Relaxed structures: AgNCO

In AgNCO, one Ag atom in 8 was replaced by Li or Te. All runs used one cell of 32 atoms, in which the atoms and the lattice relaxed.

Li substituting for Ag in AgNCO (P21/m), 1 in 8, relaxed in r2SCAN+D3(BJ) (doubtful):
32
Lattice="-0.1779 6.3303 5.5167 0.22 -6.1157 5.2827 6.6865 -0.1002 5.4411" pbc="T T T"
C 0.996 -1.758 2.488
O 1.336 -1.889 3.621
N 2.616 1.505 4.137
Li 0.121 -3.004 5.341
Ag 3.354 0.004 5.42
Ag 3.016 3.098 5.492
Ag -0.078 3.219 5.458
Ag -0.109 6.286 5.589
N 0.618 -1.471 6.507
N 4.092 -1.498 6.704
N 0.491 4.707 6.863
O 2.008 -4.458 7.188
O 5.372 1.896 7.22
O 1.756 1.587 7.438
C 1.079 -1.412 7.61
C 4.498 -1.573 7.826
C 4.234 4.695 7.862
C 2.429 -4.536 8.297
C 5.712 1.765 8.353
C 2.296 1.643 8.496
O 1.551 -1.392 8.704
O 4.919 -1.651 8.936
O 4.774 4.75 8.919
N 6.039 1.63 9.495
N 6.309 -4.637 9.616
N 2.845 1.704 9.556
Ag 3.375 0.111 10.82
Ag 6.639 0.051 10.768
Ag 3.513 3.24 10.866
N 3.905 -1.482 12.084
O 5.198 1.614 12.936
C 5.67 1.634 14.031

Li substituting for Ag in AgNCO (P21/m), 1 in 8, relaxed in rVV10:
32
Lattice="-0.3405 6.5702 5.5361 0.0153 -6.3271 5.2648 6.6073 -0.0632 5.2138" pbc="T T T"
Ag 0.11 -0.033 0.124
C 0.857 -1.863 2.525
O 1.21 -2.03 3.662
N 2.645 1.602 4.013
Li -0.074 -3.103 5.333
Ag 3.222 0.029 5.307
Ag 2.882 3.231 5.397
Ag -0.252 3.346 5.468
N 0.252 -1.504 6.495
N 3.8 -1.544 6.602
N 0.156 4.871 6.922
O 5.234 2.088 6.952
O 1.762 -4.495 7.054
O 1.526 1.651 7.343
C 0.763 -1.421 7.586
C 4.249 -1.652 7.717
C 3.988 4.906 7.766
C 5.588 1.921 8.089
C 2.211 -4.617 8.162
C 2.117 1.722 8.384
O 1.274 -1.388 8.676
O 4.698 -1.773 8.825
O 4.579 4.977 8.808
N 5.948 1.757 9.228
N 6.208 -4.764 9.384
N 2.741 1.795 9.415
Ag 6.335 0.091 10.49
Ag 3.06 0.151 10.708
Ag 3.223 3.397 10.754
N 3.379 -1.494 12
O 4.846 1.69 12.739
C 5.357 1.723 13.829

Li substituting for Ag in AgNCO (P21/m), 1 in 8, relaxed in HSE06+D3(BJ):
32
Lattice="-0.2777 6.5053 5.5127 0.1104 -6.2762 5.2614 6.7717 -0.0847 5.2978" pbc="T T T"
Ag 0.062 0.011 0.062
C 0.989 -1.752 2.39
O 1.362 -1.869 3.506
N 2.676 1.583 4.112
Li 0.013 -3.081 5.324
Ag 3.344 0.015 5.342
Ag 3.092 3.199 5.42
Ag -0.181 3.31 5.45
N 0.455 -1.564 6.47
N 4.012 -1.553 6.573
N 0.339 4.874 6.776
O 1.871 -4.559 7.186
O 5.326 1.899 7.179
O 1.666 1.649 7.391
C 0.94 -1.482 7.557
C 4.469 -1.618 7.672
C 4.209 4.837 7.755
C 2.33 -4.628 8.274
C 5.699 1.781 8.295
C 2.202 1.698 8.443
O 1.426 -1.434 8.636
O 4.927 -1.687 8.76
O 4.744 4.886 8.806
N 6.071 1.661 9.421
N 6.343 -4.683 9.476
N 2.754 1.75 9.498
Ag 6.627 0.019 10.623
Ag 3.26 0.129 10.729
Ag 3.319 3.336 10.778
N 3.767 -1.491 11.961
O 5.094 1.693 12.823
C 5.581 1.741 13.902

Te substituting for Ag in AgNCO (P21/m), 1 in 8, spin-polarized, relaxed in r2SCAN+D3(BJ):
32
Lattice="-0.2963 6.2654 5.9679 0.1583 -6.1036 5.8062 6.4856 -0.1577 5.8111" pbc="T T T"
C 0.908 -1.364 2.351
O 1.32 -1.269 3.454
N 2.75 1.589 4.63
Ag 2.984 -3.211 5.728
Te 0.045 -3.011 5.847
Ag 3.208 -0.038 5.849
Ag -0.183 3.173 5.928
Ag -0.027 0.085 6.062
N 3.666 -1.665 7.069
N 0.192 4.8 7.198
N 0.315 -1.449 7.486
O 1.842 1.503 8.01
O 1.978 -4.455 8.242
C 4.133 -1.685 8.173
O 5.096 1.193 8.244
C 0.881 -1.491 8.546
C 3.859 4.729 8.542
C 2.261 1.46 9.124
C 2.442 -4.495 9.331
O 4.597 -1.725 9.263
C 5.509 1.287 9.347
O 1.391 -1.527 9.609
O 4.278 4.686 9.656
N 6.26 -4.731 10.019
N 2.688 1.434 10.24
N 5.928 1.389 10.468
Ag 3.139 0.043 11.736
Ag 3.591 -2.969 11.777
N 3.591 -1.349 13.232
O 4.888 1.612 13.864
C 5.398 1.576 14.926
Ag 6.306 0 17.41

Te substituting for Ag in AgNCO (P21/m), 1 in 8, spin-polarized, relaxed in rVV10:
32
Lattice="-0.3144 6.4197 5.9891 -0.0077 -6.3288 5.8968 6.4346 -0.1189 5.7646" pbc="T T T"
C 0.821 -1.381 2.329
O 1.261 -1.271 3.43
N 2.826 1.621 4.596
Ag 2.895 -3.29 5.759
Te -0.084 -3.142 5.92
Ag 3.137 -0.037 5.854
Ag -0.238 3.233 5.966
Ag -0.125 0.012 6.137
N 3.448 -1.694 7.111
N 0.048 4.924 7.2
N 0.136 -1.532 7.595
O 1.769 1.551 8.069
C 3.97 -1.724 8.205
O 1.792 -4.635 8.317
O 5.013 1.197 8.278
C 3.776 4.841 8.502
C 0.728 -1.58 8.652
C 2.183 1.505 9.195
O 4.474 -1.767 9.288
C 2.296 -4.679 9.4
C 5.453 1.308 9.379
O 4.19 4.795 9.628
O 1.264 -1.628 9.717
N 6.13 -4.87 10.01
N 2.614 1.48 10.324
N 5.912 1.423 10.497
Ag 3.371 -3.112 11.846
Ag 2.976 0.009 11.797
N 3.338 -1.462 13.27
O 4.688 1.645 13.876
C 5.223 1.597 14.941
Ag 6.076 0.005 17.457

Te substituting for Ag in AgNCO (P21/m), 1 in 8, spin-polarized, relaxed in HSE06+D3(BJ):
32
Lattice="-0.4334 6.586 5.8258 0.1393 -6.4159 5.6635 6.5744 -0.2213 5.5862" pbc="T T T"
C 0.933 -1.467 2.281
O 1.356 -1.369 3.375
N 2.775 1.617 4.505
Ag 2.927 -3.372 5.58
Te -0.004 -3.165 5.704
Ag 3.214 -0.068 5.665
Ag -0.29 3.335 5.785
Ag -0.117 0.128 5.904
N 3.653 -1.753 6.826
N 0.066 5.012 6.997
N 0.278 -1.492 7.204
O 1.734 1.573 7.815
C 4.155 -1.768 7.911
O 1.916 -4.756 8.013
O 5.071 1.232 7.956
C 3.839 4.915 8.236
C 0.838 -1.548 8.265
C 2.155 1.535 8.921
O 4.65 -1.797 8.982
C 5.495 1.331 9.05
C 2.411 -4.784 9.084
O 1.351 -1.608 9.316
O 4.26 4.876 9.341
N 6.289 -5.06 9.79
N 2.58 1.514 10.034
N 5.928 1.437 10.16
Ag 3.639 -3.181 11.414
Ag 3.067 0.017 11.41
N 3.554 -1.48 12.786
O 4.783 1.641 13.504
C 5.296 1.581 14.555
Ag 6.25 -0.094 16.916
